Relaxed structures: TiTaW4

In TiTaW4, one Ti atom in 6 was replaced by Sc, V or Hf. All runs used one cell of 36 atoms, in which the atoms and the lattice relaxed.

TiTaW4 (Cmmm), relaxed in r2SCAN+D3(BJ):
{"group": "Cmmm", "cell": {"a": 4.468, "b": 9.612, "c": 4.468}, "sites": [["Ta", "2c", 0, 0.5, 0.5], ["Ti", "2a", 0, 0, 0], ["W", "4i", 0, 0.3272, 0], ["W", "4j", 0, 0.1708, 0.5]]}

TiTaW4 (Cmmm), relaxed in HSE03:
{"group": "Cmmm", "cell": {"a": 4.477, "b": 9.669, "c": 4.48}, "sites": [["Ta", "2c", 0, 0.5, 0.5], ["Ti", "2a", 0, 0, 0], ["W", "4i", 0, 0.3264, 0], ["W", "4j", 0, 0.1716, 0.5]]}

TiTaW4 (Cmmm), relaxed in HSE06:
{"group": "Cmmm", "cell": {"a": 4.472, "b": 9.674, "c": 4.48}, "sites": [["Ta", "2c", 0, 0.5, 0.5], ["Ti", "2a", 0, 0, 0], ["W", "4i", 0, 0.3263, 0], ["W", "4j", 0, 0.1718, 0.5]]}

Sc substituting for Ti in TiTaW4 (Cmmm), 1 in 6, relaxed in r2SCAN:
{"group": "Immm", "cell": {"a": 8.99, "b": 9.687, "c": 13.481}, "sites": [["Sc", "2a", 0, 0, 0], ["Ta", "4f", 0.2499, 0, 0.5], ["Ta", "8m", 0.2496, 0.5, 0.3331], ["Ti", "2b", 0, 0.5, 0.5], ["Ti", "4i", 0, 0, 0.3328], ["Ti", "4j", 0, 0.5, 0.1664], ["W", "4g", 0, 0.3271, 0], ["W", "4h", 0, 0.1724, 0.5], ["W", "8l", 0, 0.1758, 0.1682], ["W", "8l", 0, 0.3269, 0.3332], ["W", "8n", 0.2472, 0.326, 0.5], ["W", "16o", 0.2499, 0.1707, 0.3332]]}

Sc substituting for Ti in TiTaW4 (Cmmm), 1 in 6, relaxed in PBEsol:
{"group": "Immm", "cell": {"a": 8.942, "b": 9.619, "c": 13.403}, "sites": [["Sc", "2a", 0, 0, 0], ["Ta", "4f", 0.25, 0, 0.5], ["Ta", "8m", 0.2498, 0.5, 0.3332], ["Ti", "2b", 0, 0.5, 0.5], ["Ti", "4i", 0, 0, 0.3328], ["Ti", "4j", 0, 0.5, 0.1666], ["W", "4g", 0, 0.3279, 0], ["W", "4h", 0, 0.1718, 0.5], ["W", "8l", 0, 0.175, 0.1682], ["W", "8l", 0, 0.3276, 0.3332], ["W", "8n", 0.2473, 0.3269, 0.5], ["W", "16o", 0.2499, 0.1701, 0.3332]]}

Sc substituting for Ti in TiTaW4 (Cmmm), 1 in 6, relaxed in r2SCAN+D3(BJ):
{"group": "Immm", "cell": {"a": 8.951, "b": 9.643, "c": 13.424}, "sites": [["Sc", "2a", 0, 0, 0], ["Ta", "4f", 0.2499, 0, 0.5], ["Ta", "8m", 0.2497, 0.5, 0.3332], ["Ti", "2b", 0, 0.5, 0.5], ["Ti", "4i", 0, 0, 0.3328], ["Ti", "4j", 0, 0.5, 0.1665], ["W", "4g", 0, 0.3273, 0], ["W", "4h", 0, 0.1722, 0.5], ["W", "8l", 0, 0.1755, 0.1682], ["W", "8l", 0, 0.3271, 0.3332], ["W", "8n", 0.2472, 0.3264, 0.5], ["W", "16o", 0.2499, 0.1705, 0.3332]]}

Sc substituting for Ti in TiTaW4 (Cmmm), 1 in 6, relaxed in HSE03:
{"group": "Immm", "cell": {"a": 8.974, "b": 9.701, "c": 13.451}, "sites": [["Sc", "2a", 0, 0, 0], ["Ta", "4f", 0.2498, 0, 0.5], ["Ta", "8m", 0.2496, 0.5, 0.3331], ["Ti", "2b", 0, 0.5, 0.5], ["Ti", "4i", 0, 0, 0.3327], ["Ti", "4j", 0, 0.5, 0.1663], ["W", "4g", 0, 0.3266, 0], ["W", "4h", 0, 0.1727, 0.5], ["W", "8l", 0, 0.1764, 0.1683], ["W", "8l", 0, 0.3265, 0.3331], ["W", "8n", 0.247, 0.3254, 0.5], ["W", "16o", 0.2498, 0.1711, 0.3331]]}

Sc substituting for Ti in TiTaW4 (Cmmm), 1 in 6, relaxed in HSE06:
{"group": "Immm", "cell": {"a": 8.969, "b": 9.706, "c": 13.44}, "sites": [["Sc", "2a", 0, 0, 0], ["Ta", "4f", 0.2498, 0, 0.5], ["Ta", "8m", 0.2495, 0.5, 0.3331], ["Ti", "2b", 0, 0.5, 0.5], ["Ti", "4i", 0, 0, 0.3327], ["Ti", "4j", 0, 0.5, 0.1663], ["W", "4g", 0, 0.3264, 0], ["W", "4h", 0, 0.1728, 0.5], ["W", "8l", 0, 0.1764, 0.1683], ["W", "8l", 0, 0.3264, 0.3331], ["W", "8n", 0.247, 0.3252, 0.5], ["W", "16o", 0.2498, 0.1713, 0.3331]]}

V substituting for Ti in TiTaW4 (Cmmm), 1 in 6, relaxed in r2SCAN:
{"group": "Immm", "cell": {"a": 8.968, "b": 9.621, "c": 13.45}, "sites": [["Ta", "4f", 0.2499, 0, 0.5], ["Ta", "8m", 0.2497, 0.5, 0.333], ["Ti", "2b", 0, 0.5, 0.5], ["Ti", "4i", 0, 0, 0.3337], ["Ti", "4j", 0, 0.5, 0.1666], ["V", "2a", 0, 0, 0], ["W", "4g", 0, 0.3274, 0], ["W", "4h", 0, 0.1731, 0.5], ["W", "8l", 0, 0.1706, 0.1652], ["W", "8l", 0, 0.3272, 0.3336], ["W", "8n", 0.2476, 0.1689, 0], ["W", "16o", 0.25, 0.3286, 0.1666]]}

V substituting for Ti in TiTaW4 (Cmmm), 1 in 6, relaxed in PBEsol:
{"group": "Immm", "cell": {"a": 8.912, "b": 9.559, "c": 13.38}, "sites": [["Ta", "4f", 0.2499, 0, 0.5], ["Ta", "8m", 0.2498, 0.5, 0.3331], ["Ti", "2b", 0, 0.5, 0.5], ["Ti", "4i", 0, 0, 0.3336], ["Ti", "4j", 0, 0.5, 0.1665], ["V", "2a", 0, 0, 0], ["W", "4g", 0, 0.3281, 0], ["W", "4h", 0, 0.1722, 0.5], ["W", "8l", 0, 0.1699, 0.1653], ["W", "8l", 0, 0.3281, 0.3335], ["W", "8n", 0.2478, 0.1684, 0], ["W", "16o", 0.25, 0.3294, 0.1666]]}

V substituting for Ti in TiTaW4 (Cmmm), 1 in 6, relaxed in r2SCAN+D3(BJ):
{"group": "Immm", "cell": {"a": 8.929, "b": 9.578, "c": 13.394}, "sites": [["Ta", "4f", 0.2499, 0, 0.5], ["Ta", "8m", 0.2497, 0.5, 0.333], ["Ti", "2b", 0, 0.5, 0.5], ["Ti", "4i", 0, 0, 0.3336], ["Ti", "4j", 0, 0.5, 0.1665], ["V", "2a", 0, 0, 0], ["W", "4g", 0, 0.3277, 0], ["W", "4h", 0, 0.1728, 0.5], ["W", "8l", 0, 0.1703, 0.1652], ["W", "8l", 0, 0.3275, 0.3336], ["W", "8n", 0.2476, 0.1687, 0], ["W", "16o", 0.25, 0.3289, 0.1666]]}

V substituting for Ti in TiTaW4 (Cmmm), 1 in 6, relaxed in HSE03:
{"group": "Immm", "cell": {"a": 8.958, "b": 9.63, "c": 13.422}, "sites": [["Ta", "4f", 0.2498, 0, 0.5], ["Ta", "8m", 0.2494, 0.5, 0.3328], ["Ti", "2b", 0, 0.5, 0.5], ["Ti", "4i", 0, 0, 0.3339], ["Ti", "4j", 0, 0.5, 0.1667], ["V", "2a", 0, 0, 0], ["W", "4g", 0, 0.327, 0], ["W", "4h", 0, 0.1739, 0.5], ["W", "8l", 0, 0.1708, 0.165], ["W", "8l", 0, 0.3265, 0.3336], ["W", "8n", 0.2472, 0.169, 0], ["W", "16o", 0.25, 0.328, 0.1665]]}

V substituting for Ti in TiTaW4 (Cmmm), 1 in 6, relaxed in HSE06:
{"group": "Immm", "cell": {"a": 8.957, "b": 9.633, "c": 13.413}, "sites": [["Ta", "4f", 0.2498, 0, 0.5], ["Ta", "8m", 0.2494, 0.5, 0.3328], ["Ti", "2b", 0, 0.5, 0.5], ["Ti", "4i", 0, 0, 0.3339], ["Ti", "4j", 0, 0.5, 0.1668], ["V", "2a", 0, 0, 0], ["W", "4g", 0, 0.3268, 0], ["W", "4h", 0, 0.1742, 0.5], ["W", "8l", 0, 0.1711, 0.165], ["W", "8l", 0, 0.3263, 0.3336], ["W", "8n", 0.2471, 0.1692, 0], ["W", "16o", 0.2499, 0.3278, 0.1665]]}

Hf substituting for Ti in TiTaW4 (Cmmm), 1 in 6, relaxed in r2SCAN:
{"group": "Immm", "cell": {"a": 8.995, "b": 9.689, "c": 13.486}, "sites": [["Hf", "2a", 0, 0, 0], ["Ta", "4f", 0.2499, 0, 0.5], ["Ta", "8m", 0.2491, 0.5, 0.3327], ["Ti", "2b", 0, 0.5, 0.5], ["Ti", "4i", 0, 0, 0.3333], ["Ti", "4j", 0, 0.5, 0.1666], ["W", "4g", 0, 0.3282, 0], ["W", "4h", 0, 0.1725, 0.5], ["W", "8l", 0, 0.1753, 0.1681], ["W", "8l", 0, 0.3269, 0.3332], ["W", "8n", 0.2473, 0.3266, 0.5], ["W", "16o", 0.2497, 0.1708, 0.3332]]}

Hf substituting for Ti in TiTaW4 (Cmmm), 1 in 6, relaxed in PBEsol:
{"group": "Immm", "cell": {"a": 8.945, "b": 9.619, "c": 13.411}, "sites": [["Hf", "2a", 0, 0, 0], ["Ta", "4f", 0.25, 0, 0.5], ["Ta", "8m", 0.2491, 0.5, 0.3327], ["Ti", "2b", 0, 0.5, 0.5], ["Ti", "4i", 0, 0, 0.3333], ["Ti", "4j", 0, 0.5, 0.1666], ["W", "4g", 0, 0.3292, 0], ["W", "4h", 0, 0.1715, 0.5], ["W", "8l", 0, 0.1743, 0.1682], ["W", "8l", 0, 0.3278, 0.3333], ["W", "8n", 0.2473, 0.3273, 0.5], ["W", "16o", 0.2498, 0.1701, 0.3333]]}

Hf substituting for Ti in TiTaW4 (Cmmm), 1 in 6, relaxed in r2SCAN+D3(BJ):
{"group": "Immm", "cell": {"a": 8.957, "b": 9.644, "c": 13.431}, "sites": [["Hf", "2a", 0, 0, 0], ["Ta", "4f", 0.2499, 0, 0.5], ["Ta", "8m", 0.2491, 0.5, 0.3327], ["Ti", "2b", 0, 0.5, 0.5], ["Ti", "4i", 0, 0, 0.3333], ["Ti", "4j", 0, 0.5, 0.1666], ["W", "4g", 0, 0.3284, 0], ["W", "4h", 0, 0.1722, 0.5], ["W", "8l", 0, 0.175, 0.1681], ["W", "8l", 0, 0.3272, 0.3332], ["W", "8n", 0.2473, 0.3269, 0.5], ["W", "16o", 0.2497, 0.1705, 0.3332]]}

Hf substituting for Ti in TiTaW4 (Cmmm), 1 in 6, relaxed in HSE03:
{"group": "Immm", "cell": {"a": 8.981, "b": 9.703, "c": 13.461}, "sites": [["Hf", "2a", 0, 0, 0], ["Ta", "4f", 0.2499, 0, 0.5], ["Ta", "8m", 0.2489, 0.5, 0.3326], ["Ti", "2b", 0, 0.5, 0.5], ["Ti", "4i", 0, 0, 0.3332], ["Ti", "4j", 0, 0.5, 0.1665], ["W", "4g", 0, 0.3277, 0], ["W", "4h", 0, 0.173, 0.5], ["W", "8l", 0, 0.1759, 0.1682], ["W", "8l", 0, 0.3264, 0.3331], ["W", "8n", 0.2471, 0.326, 0.5], ["W", "16o", 0.2497, 0.1713, 0.3332]]}

Hf substituting for Ti in TiTaW4 (Cmmm), 1 in 6, relaxed in HSE06:
{"group": "Immm", "cell": {"a": 8.982, "b": 9.706, "c": 13.445}, "sites": [["Hf", "2a", 0, 0, 0], ["Ta", "4f", 0.25, 0, 0.5], ["Ta", "8m", 0.2489, 0.5, 0.3326], ["Ti", "2b", 0, 0.5, 0.5], ["Ti", "4i", 0, 0, 0.3333], ["Ti", "4j", 0, 0.5, 0.1664], ["W", "4g", 0, 0.3275, 0], ["W", "4h", 0, 0.1731, 0.5], ["W", "8l", 0, 0.176, 0.1682], ["W", "8l", 0, 0.3263, 0.3331], ["W", "8n", 0.247, 0.3258, 0.5], ["W", "16o", 0.2496, 0.1714, 0.3332]]}
